CrAlO2Cl2 (Pmm2)

The starting structure is that of CrOCl (Pmmn), with 1/2 of the Cr replaced by Al in one ordered arrangement.

PBE+D3(BJ): plane-wave DFT (GPAW), gave the structure
MACE-MPA-0+D3(BJ): machine-learned potential, relaxed for itself

Computing times, on virtual CPUs of a shared server
Method | k-points | One run
PBE+D3(BJ) (GPAW) | 8×7×3 | 91 s on 4 CPUs
r2SCAN+rVV10 (VASP) | 8×7×3 | not given
PBE0 (VASP) | 4×4×2 | not given
MACE-MPA-0+D3(BJ) | n/a | under 1 s on 1 CPU
One run is the wall time to compute the 6-atom cell from scratch, at fixed geometry with those k-points, plus any analysis of its bands, orbitals and charges, which differs between methods.

PBE+D3(BJ) often misses the gap of magnetic compounds like this one. Bulk CrAlO2Cl2 was computed with parallel spins. At its relaxed geometry under PBE+D3(BJ), the lower of two antiparallel starts ends within 15 meV per magnetic atom, so the true order is left open.

Property | Method and value
Formation energy (eV/atom) | PBE+D3(BJ) gives −2.013
Bulk modulus (GPa) | MACE-MPA-0+D3(BJ) gives 33

At 0 K, MACE-MPA-0+D3(BJ) finds a vibration that is very soft or unstable.

The crystal is orthorhombic, Pmm2 (No. 25), with a = 3.161 Å, b = 3.783 Å, c = 7.805 Å. Its sites are O 1c (1/2, 0, 0.954), 1b (0, 1/2, 0.056); Al 1a (0, 0, 0.105); Cl 1b (0, 1/2, 0.674), 1c (1/2, 0, 0.321); Cr 1d (1/2, 1/2, 0.891). Al has 2 Cl at 2.31 and 4 O at 1.93 to 1.97 Å; Cr has 2 Cl at 2.32 and 4 O at 1.95 to 2.04 Å.